Relaxed structures: CuAl4

Films of CuAl4 with (001) faces were cut to different thicknesses. Each has the bulk's composition, and bare surfaces. Indices refer to the conventional cell of the ordered crystal (C2/m). On the cubic axes of the simpler crystal in which Al and Cu aren't told apart, (001) is of the type {311}. The in-plane lattice was held at the bulk's, and all atoms relaxed.

The (001) surface of CuAl4 (C2/m), 5.9 Å film, relaxed in PBE (VASP):
5
Lattice="2.8363 0 0 -1.4181 4.5987 0 0 0 17.575" pbc="T T F"
Al 1.418 2.835 6.499
Al 0 0.77 7.626
Cu 0 3.526 8.787
Al 1.418 1.684 9.949
Al 1.418 4.218 11.076

The (001) surface of CuAl4 (C2/m), 11.9 Å film, relaxed in PBE (VASP):
10
Lattice="2.8363 0 0 -1.4181 4.5987 0 0 0 23.5018" pbc="T T F"
Al 1.418 2.854 6.589
Al 0 0.743 7.496
Cu 0 3.641 8.946
Al 1.418 1.594 9.824
Al 1.418 4.071 11.143
Al 0 1.91 12.359
Al 0 4.386 13.678
Cu 1.418 2.34 14.556
Al 0 0.639 16.006
Al 0 3.126 16.913

The (001) surface of CuAl4 (C2/m), 17.8 Å film, relaxed in PBE (VASP):
15
Lattice="2.8363 0 0 -1.4181 4.5987 0 0 0 29.4285" pbc="T T F"
Al 1.418 3.021 6.656
Al 0 0.896 7.542
Cu 0 3.761 8.988
Al 1.418 1.714 9.869
Al 1.418 4.176 11.139
Al 0 2.005 12.405
Al 0 4.454 13.583
Cu 1.418 2.454 14.714
Al 0 0.454 15.846
Al 0 2.904 17.024
Al 1.418 0.733 18.289
Al 1.418 3.195 19.56
Cu 0 1.148 20.441
Al 0 4.012 21.887
Al 1.418 1.888 22.773
